Relaxed structures: HfWN2

In HfWN2, a fraction x of the W atoms was replaced by Mo. Every composition used one cell of 12 atoms with 3 of these sites, and the atoms and the lattice relaxed.

HfWN2 (P-6m2), relaxed in BEEF-vdW (VASP):
{"group": "P-6m2", "cell": {"a": 3.657, "c": 4.41}, "sites": [["Hf", "1e", "2/3", "1/3", 0], ["N", "1c", "1/3", "2/3", 0], ["N", "1f", "2/3", "1/3", 0.5], ["W", "1d", "1/3", "2/3", 0.5]]}

HfWN2 (P-6m2), relaxed in HSE06 (our DFT code):
{"group": "P-6m2", "cell": {"a": 3.622, "c": 4.381}, "sites": [["Hf", "1e", "2/3", "1/3", 0], ["N", "1c", "1/3", "2/3", 0], ["N", "1f", "2/3", "1/3", 0.5], ["W", "1d", "1/3", "2/3", 0.5]]}

Hf3MoW2N6 (R32), relaxed in PBEsol (our DFT code):
{"group": "R32", "cell": {"a": 6.274, "c": 13.076}, "sites": [["Hf", "9d", 0, 0.3349, 0], ["Mo", "3b", 0, 0, 0.5], ["N", "3a", 0, 0, 0], ["N", "6c", 0, 0, 0.3308], ["N", "9e", 0, 0.342, 0.5], ["W", "6c", 0, 0, 0.165]]}

Hf3MoW2N6 (R32), relaxed in BEEF-vdW (VASP):
{"group": "R32", "cell": {"a": 6.333, "c": 13.266}, "sites": [["Hf", "9d", 0, 0.3352, 0], ["Mo", "3b", 0, 0, 0.5], ["N", "3a", 0, 0, 0], ["N", "6c", 0, 0, 0.3302], ["N", "9e", 0, 0.3441, 0.5], ["W", "6c", 0, 0, 0.1646]]}

Hf3MoW2N6 (R32), relaxed in r2SCAN+SOC (our DFT code):
{"group": "R32", "cell": {"a": 6.293, "c": 13.203}, "sites": [["Hf", "9d", 0, 0.3353, 0], ["Mo", "3b", 0, 0, 0.5], ["N", "3a", 0, 0, 0], ["N", "6c", 0, 0, 0.3299], ["N", "9e", 0, 0.3445, 0.5], ["W", "6c", 0, 0, 0.1645]]}

Hf3MoW2N6 (R32), relaxed in HSE06 (our DFT code):
{"group": "R32", "cell": {"a": 6.268, "c": 13.2}, "sites": [["Hf", "9d", 0, 0.3358, 0], ["Mo", "3b", 0, 0, 0.5], ["N", "3a", 0, 0, 0], ["N", "6c", 0, 0, 0.3291], ["N", "9e", 0, 0.3466, 0.5], ["W", "6c", 0, 0, 0.1639]]}

Hf3Mo2WN6 (R32), relaxed in PBEsol (our DFT code):
{"group": "R32", "cell": {"a": 6.265, "c": 13.113}, "sites": [["Hf", "9e", 0, 0.3315, 0.5], ["Mo", "6c", 0, 0, 0.3312], ["N", "3b", 0, 0, 0.5], ["N", "6c", 0, 0, 0.1637], ["N", "9d", 0, 0.3257, 0], ["W", "3a", 0, 0, 0]]}

Hf3Mo2WN6 (R32), relaxed in BEEF-vdW (VASP):
{"group": "R32", "cell": {"a": 6.323, "c": 13.316}, "sites": [["Hf", "9d", 0, 0.3312, 0], ["Mo", "6c", 0, 0, 0.1692], ["N", "3a", 0, 0, 0], ["N", "6c", 0, 0, 0.337], ["N", "9e", 0, 0.3242, 0.5], ["W", "3b", 0, 0, 0.5]]}

Hf3Mo2WN6 (R32), relaxed in r2SCAN+SOC (our DFT code):
{"group": "R32", "cell": {"a": 6.282, "c": 13.263}, "sites": [["Hf", "9d", 0, 0.3311, 0], ["Mo", "6c", 0, 0, 0.1693], ["N", "3a", 0, 0, 0], ["N", "6c", 0, 0, 0.3374], ["N", "9e", 0, 0.3235, 0.5], ["W", "3b", 0, 0, 0.5]]}

HfMoN2 (P-6m2), relaxed in BEEF-vdW (VASP):
{"group": "P-6m2", "cell": {"a": 3.638, "c": 4.463}, "sites": [["Hf", "1f", "2/3", "1/3", 0.5], ["Mo", "1c", "1/3", "2/3", 0], ["N", "1d", "1/3", "2/3", 0.5], ["N", "1e", "2/3", "1/3", 0]]}
